Relaxed structures: Pt7Ni3

In Pt7Ni3, the spins of the Ni atoms were started parallel, alternating in sign from one plane of Ni to the next, or absent. The atoms, the lattice and the sizes of the moments relaxed in each state.

Pt7Ni3 (C2/m), spins ferromagnetic, relaxed in PBEsol (VASP):
{"group": "C2/m", "cell": {"a": 13.729, "b": 3.816, "c": 5.368, "beta": 102.05}, "sites": [["Ni", "2a", 0, 0, 0], ["Ni", "4i", 0.2011, 0, 0.6021], ["Pt", "2c", 0, 0, 0.5], ["Pt", "4i", 0.098, 0.5, 0.8059], ["Pt", "4i", 0.1048, 0.5, 0.3093], ["Pt", "4i", 0.2018, 0, 0.1101]]}

Pt7Ni3 (C2/m), spins alternating (010) planes, relaxed in r2SCAN (VASP):
{"group": "C2/m", "cell": {"a": 13.846, "b": 3.855, "c": 5.415, "beta": 101.96}, "sites": [["Ni", "2a", 0, 0, 0], ["Ni", "4i", 0.2001, 0, 0.6039], ["Pt", "2c", 0, 0, 0.5], ["Pt", "4i", 0.0965, 0.5, 0.8093], ["Pt", "4i", 0.1071, 0.5, 0.315], ["Pt", "4i", 0.2023, 0, 0.1098]]}

Pt7Ni3 (C2/m), spins alternating (010) planes, relaxed in PBEsol (VASP):
{"group": "C2/m", "cell": {"a": 13.722, "b": 3.814, "c": 5.368, "beta": 102.11}, "sites": [["Ni", "2a", 0, 0, 0], ["Ni", "4i", 0.2011, 0, 0.6025], ["Pt", "2c", 0, 0, 0.5], ["Pt", "4i", 0.0979, 0.5, 0.8059], ["Pt", "4i", 0.1048, 0.5, 0.3094], ["Pt", "4i", 0.2018, 0, 0.1103]]}

Pt7Ni3 (C2/m), no spin, relaxed in r2SCAN (VASP):
{"group": "C2/m", "cell": {"a": 13.788, "b": 3.838, "c": 5.407, "beta": 102.38}, "sites": [["Ni", "2a", 0, 0, 0], ["Ni", "4i", 0.2019, 0, 0.6038], ["Pt", "2c", 0, 0, 0.5], ["Pt", "4i", 0.0976, 0.5, 0.8077], ["Pt", "4i", 0.1052, 0.5, 0.3116], ["Pt", "4i", 0.202, 0, 0.1119]]}

Pt7Ni3 (C2/m), no spin, relaxed in PBEsol (VASP):
{"group": "C2/m", "cell": {"a": 13.702, "b": 3.814, "c": 5.37, "beta": 102.23}, "sites": [["Ni", "2a", 0, 0, 0], ["Ni", "4i", 0.2017, 0, 0.6024], ["Pt", "2c", 0, 0, 0.5], ["Pt", "4i", 0.0981, 0.5, 0.8057], ["Pt", "4i", 0.1044, 0.5, 0.309], ["Pt", "4i", 0.2017, 0, 0.1104]]}
